Crystal record: Zr4RuAlN2 (P-6m2)

Zr4RuAlN2 was modelled from Ti4RuAlN2 (P-6m2; itself made from Ti2AlN by substitution) by replacing Ti by Zr.

Method
The geometry is from r2SCAN (our DFT code, 500 eV cutoff) under symmetry constraints. Values from PBEsol (our DFT code) follow a separate relaxation.

Computing times, on virtual CPUs of a shared Intel Xeon server
Method | k-points | One run
r2SCAN (our DFT code) | 14×14×3 | 1.8 min on 1 CPU
PBEsol (our DFT code) | 14×14×3 | 60 s on 1 CPU
TM (VASP) | 14×14×3 | not given
HSE06 (our DFT code) | 11×11×3 | 66 s on 6 CPUs
HISS (our DFT code) | 11×11×3 | 80 s on 6 CPUs
PBEsol+DMFT (w2dynamics) | 16×16×4 | not given
One run is the wall time to compute the 8-atom cell from scratch, at fixed geometry with those k-points, plus any analysis of its bands, orbitals and charges, which differs between methods. DMFT's k-points and times are for primitive cells, which can have fewer atoms, and one run covers its bands and all the iterations of its loop.

The resistivity is only the part that phonons cause in a perfect, ordered crystal, by the Boltzmann equation with harmonic phonons and no thermal expansion. In tests, half of 74 compounds measured 1.1 to 2 times r2SCAN's value, or 1.2 to 2.1 times PBEsol's, in part from their defects. A quarter measured more, carbides often several times as much, and a few about a third less than was computed. The mean over directions is the inverse of the mean conductivity, and is near a polycrystal's value.

Structure
The crystal is hexagonal (P-6m2). Its primitive cell in POSCAR format:
Zr4RuAlN2
1.0
3.2166 0 0
-1.6083 2.7857 0
0 0 14.0469
N Al Zr Ru
2 1 4 1
Direct
0.6667 0.3333 0.7587
0.6667 0.3333 0.2413
0 0 0.5
0 0 0.853
0.3333 0.6667 0.3341
0.3333 0.6667 0.6659
0 0 0.147
0.3333 0.6667 0

Stability
At 0 K, r2SCAN finds no imaginary vibration in a supercell of 400 atoms.

Properties
Formation energy (eV/atom): r2SCAN gives −1.131, PBEsol gives −1.112
Volume per atom (Å³): r2SCAN gives 15.73, PBEsol gives 15.38
Resistivity from phonons at 300 K (mean over directions), in μΩ cm: r2SCAN gives 56.1, PBEsol gives 53.2
Bulk modulus (GPa): PBEsol gives 175

It has no band gap in r2SCAN. It has none in HSE06 or HISS either. Dynamical mean-field theory (PBEsol+DMFT in w2dynamics; U = 4.8 eV and J = 0.62 eV on Ru d; a static U of 6 eV on N p) describes the paramagnet at 600 K. Such results depend on U and J, and some true Mott insulators stay metals. The paramagnet is a Fermi liquid. It has a mass enhancement of 1.0 and no large unscreened d moment.